Relaxed structures: GdAlH6

In GdAlH6, a fraction x of the Gd atoms was replaced by Nd. Every composition used one cell of 24 atoms with 3 of these sites, and the atoms and the lattice relaxed.

NdAlH6 (R-3m), spin-polarized, relaxed in PBEsol (VASP):
{"group": "R-3m", "cell": {"a": 6.258, "c": 6.067}, "sites": [["Al", "3b", 0, 0, 0.5], ["H", "18h", 0.0907, 0.5453, 0.3522], ["Nd", "3a", 0, 0, 0]]}
